Relaxed structures: SbGaSe2Te

In SbGaSe2Te at 8 GPa, every Sb atom was replaced by Al, As or Bi. Each began in the structure of SbGaSe2Te, and the atoms and the lattice relaxed at 8 GPa within its symmetry.

AlGaSe2Te (R3m), at 8 GPa, relaxed in r2SCAN+D3(BJ) (VASP):
{"group": "R3m", "cell": {"a": 3.633, "c": 53.494}, "sites": [["Al", "3a", 0, 0, 0.304], ["Al", "3a", 0, 0, 0.6994], ["Ga", "3a", 0, 0, 0.1986], ["Ga", "3a", 0, 0, 0.8033], ["Se", "3a", 0, 0, 0.0026], ["Se", "3a", 0, 0, 0.1135], ["Se", "3a", 0, 0, 0.5022], ["Se", "3a", 0, 0, 0.6151], ["Te", "3a", 0, 0, 0.3951], ["Te", "3a", 0, 0, 0.8954]]}

AlGaSe2Te (R3m), at 8 GPa, relaxed in rev-vdW-DF2 (VASP):
{"group": "R3m", "cell": {"a": 3.648, "c": 53.536}, "sites": [["Al", "3a", 0, 0, 0.3005], ["Al", "3a", 0, 0, 0.696], ["Ga", "3a", 0, 0, 0.1969], ["Ga", "3a", 0, 0, 0.8015], ["Se", "3a", 0, 0, 0.3856], ["Se", "3a", 0, 0, 0.4978], ["Se", "3a", 0, 0, 0.8873], ["Se", "3a", 0, 0, 0.9974], ["Te", "3a", 0, 0, 0.1037], ["Te", "3a", 0, 0, 0.6042]]}

AsGaSe2Te (R3m), at 8 GPa, relaxed in r2SCAN+D3(BJ) (VASP):
{"group": "R3m", "cell": {"a": 3.704, "c": 52.834}, "sites": [["As", "3a", 0, 0, 0.2994], ["As", "3a", 0, 0, 0.6964], ["Ga", "3a", 0, 0, 0.1958], ["Ga", "3a", 0, 0, 0.8007], ["Se", "3a", 0, 0, 0.3903], ["Se", "3a", 0, 0, 0.4978], ["Se", "3a", 0, 0, 0.8859], ["Se", "3a", 0, 0, 0.9985], ["Te", "3a", 0, 0, 0.1048], ["Te", "3a", 0, 0, 0.6013]]}

AsGaSe2Te (R3m), at 8 GPa, relaxed in rev-vdW-DF2 (VASP):
{"group": "R3m", "cell": {"a": 3.726, "c": 52.826}, "sites": [["As", "3a", 0, 0, 0.3034], ["As", "3a", 0, 0, 0.7011], ["Ga", "3a", 0, 0, 0.1991], ["Ga", "3a", 0, 0, 0.804], ["Se", "3a", 0, 0, 0.0016], ["Se", "3a", 0, 0, 0.1132], ["Se", "3a", 0, 0, 0.5022], ["Se", "3a", 0, 0, 0.6088], ["Te", "3a", 0, 0, 0.3997], ["Te", "3a", 0, 0, 0.8961]]}

BiGaSe2Te (R3m), at 8 GPa, relaxed in r2SCAN+D3(BJ) (VASP):
{"group": "R3m", "cell": {"a": 3.861, "c": 54.25}, "sites": [["Bi", "3a", 0, 0, 0.295], ["Bi", "3a", 0, 0, 0.7005], ["Ga", "3a", 0, 0, 0.1941], ["Ga", "3a", 0, 0, 0.8014], ["Se", "3a", 0, 0, 0.3979], ["Se", "3a", 0, 0, 0.4983], ["Se", "3a", 0, 0, 0.8826], ["Se", "3a", 0, 0, 0.9984], ["Te", "3a", 0, 0, 0.1091], ["Te", "3a", 0, 0, 0.5934]]}

BiGaSe2Te (R3m), at 8 GPa, relaxed in rev-vdW-DF2 (VASP):
{"group": "R3m", "cell": {"a": 3.883, "c": 53.998}, "sites": [["Bi", "3a", 0, 0, 0.2992], ["Bi", "3a", 0, 0, 0.7052], ["Ga", "3a", 0, 0, 0.1985], ["Ga", "3a", 0, 0, 0.806], ["Se", "3a", 0, 0, 0.0016], ["Se", "3a", 0, 0, 0.1166], ["Se", "3a", 0, 0, 0.5019], ["Se", "3a", 0, 0, 0.601], ["Te", "3a", 0, 0, 0.4076], ["Te", "3a", 0, 0, 0.8917]]}
